Relaxed structures: V11W2

One point defect at a time was put into V11W2: V vacancy (6-fold site); W vacancy. The perfect cell has 52 atoms. Its lattice was held, and the atoms relaxed.

V11W2 (R-3m), relaxed in r2SCAN:
{"group": "R-3m", "cell": {"a": 4.882, "c": 26.135}, "sites": [["V", "3a", 0, 0, 0], ["V", "6c", 0, 0, 0.1678], ["V", "6c", 0, 0, 0.4583], ["V", "18h", 0.0021, 0.5011, 0.411], ["W", "6c", 0, 0, 0.3523]]}

V11W2 (R-3m), relaxed in PBEsol:
{"group": "R-3m", "cell": {"a": 4.856, "c": 25.93}, "sites": [["V", "3a", 0, 0, 0], ["V", "6c", 0, 0, 0.1679], ["V", "6c", 0, 0, 0.4581], ["V", "18h", 0.0022, 0.5011, 0.4111], ["W", "6c", 0, 0, 0.3522]]}

A neutral V vacancy (6-fold site) in V11W2 (R-3m), 52-atom cell, relaxed in r2SCAN:
{"group": "R-3m", "cell": {"a": 9.764, "c": 26.135}, "sites": [["V", "6c", 0, 0, 0.1596], ["V", "6c", 0, 0, 0.4582], ["V", "9e", 0, 0.5, 0], ["V", "18h", 0.0005, 0.5002, 0.831], ["V", "18h", 0.0132, 0.5066, 0.5424], ["V", "18h", 0.0825, 0.1649, 0.0677], ["V", "18h", 0.083, 0.166, 0.253], ["V", "36i", 0.0021, 0.2522, 0.5889], ["W", "6c", 0, 0, 0.3515], ["W", "18h", 0.0124, 0.5062, 0.3527]]}

A neutral V vacancy (6-fold site) in V11W2 (R-3m), 52-atom cell, relaxed in PBEsol:
{"group": "R-3m", "cell": {"a": 9.711, "c": 25.93}, "sites": [["V", "6c", 0, 0, 0.1593], ["V", "6c", 0, 0, 0.4579], ["V", "9e", 0, 0.5, 0], ["V", "18h", 0.0009, 0.5004, 0.8309], ["V", "18h", 0.0136, 0.5068, 0.5425], ["V", "18h", 0.0824, 0.1647, 0.0676], ["V", "18h", 0.0828, 0.1657, 0.2528], ["V", "36i", 0.002, 0.2522, 0.5888], ["W", "6c", 0, 0, 0.3515], ["W", "18h", 0.0124, 0.5062, 0.3527]]}

A neutral W vacancy in V11W2 (R-3m), 52-atom cell, relaxed in r2SCAN:
{"group": "R3m", "cell": {"a": 9.764, "c": 26.135}, "sites": [["V", "3a", 0, 0, 0.0389], ["V", "3a", 0, 0, 0.3322], ["V", "3a", 0, 0, 0.5007], ["V", "3a", 0, 0, 0.6686], ["V", "3a", 0, 0, 0.9645], ["V", "9b", 0.0027, 0.5013, 0.0418], ["V", "9b", 0.0035, 0.5017, 0.3325], ["V", "9b", 0.0037, 0.5018, 0.957], ["V", "9b", 0.0093, 0.5046, 0.5], ["V", "9b", 0.0821, 0.1643, 0.7561], ["V", "9b", 0.0848, 0.1696, 0.5784], ["V", "9b", 0.1678, 0.0839, 0.243], ["V", "9b", 0.1691, 0.3381, 0.0011], ["V", "9b", 0.1692, 0.0846, 0.4221], ["V", "18c", 0.0848, 0.4179, 0.7559], ["V", "18c", 0.0877, 0.4189, 0.5778], ["W", "3a", 0, 0, 0.1479], ["W", "9b", 0.0004, 0.5002, 0.8522], ["W", "9b", 0.0087, 0.5043, 0.1468]]}

A neutral W vacancy in V11W2 (R-3m), 52-atom cell, relaxed in PBEsol:
{"group": "R3m", "cell": {"a": 9.711, "c": 25.93}, "sites": [["V", "3a", 0, 0, 0.1679], ["V", "3a", 0, 0, 0.4601], ["V", "3a", 0, 0, 0.5367], ["V", "3a", 0, 0, 0.8315], ["V", "3a", 0, 0, 0.9993], ["V", "9b", 0.0038, 0.5019, 0.8321], ["V", "9b", 0.0837, 0.1674, 0.2567], ["V", "9b", 0.0845, 0.169, 0.0779], ["V", "9b", 0.1644, 0.0822, 0.7441], ["V", "9b", 0.168, 0.336, 0.8764], ["V", "9b", 0.168, 0.336, 0.5008], ["V", "9b", 0.168, 0.3361, 0.7914], ["V", "9b", 0.1696, 0.0848, 0.9216], ["V", "9b", 0.1709, 0.3417, 0.3334], ["V", "18c", 0, 0.2489, 0.4109], ["V", "18c", 0.0022, 0.2481, 0.5889], ["W", "3a", 0, 0, 0.352], ["W", "9b", 0.1669, 0.3338, 0.9813], ["W", "9b", 0.1706, 0.3413, 0.6863]]}
